Relaxed structures: VAlO3

In VAlO3, the spins of the V atoms were started parallel, alternating in sign from one plane of V to the next, or absent. The atoms, the lattice and the sizes of the moments relaxed in each state.

VAlO3 (R3c), spins alternating (0001) planes, relaxed in PBE:
{"group": "R3c", "cell": {"a": 4.957, "c": 13.426}, "sites": [["Al", "6a", 0, 0, 0.1487], ["O", "18b", 0.019, 0.3748, 0.4159], ["V", "6a", 0, 0, 0.3537]]}

VAlO3 (started in R3c), spins alternating (10-10) planes, relaxed in PBE:
{"group": "Cc", "cell": {"a": 8.519, "b": 4.98, "c": 5.362, "beta": 123.28}, "sites": [["Al", "4a", 0.4014, 0.2477, 0.9474], ["O", "4a", 0.1559, 0.1162, 0.7474], ["O", "4a", 0.3523, 0.4166, 0.2494], ["O", "4a", 0.4881, 0.0545, 0.748], ["V", "4a", 0.1022, 0.2506, 0.0578]]}

VAlO3 (R3c), no spin, relaxed in PBE:
{"group": "R3c", "cell": {"a": 4.91, "c": 13.477}, "sites": [["Al", "6a", 0, 0, 0.15], ["O", "18b", 0.0161, 0.3142, 0.7499], ["V", "6a", 0, 0, 0.3501]]}
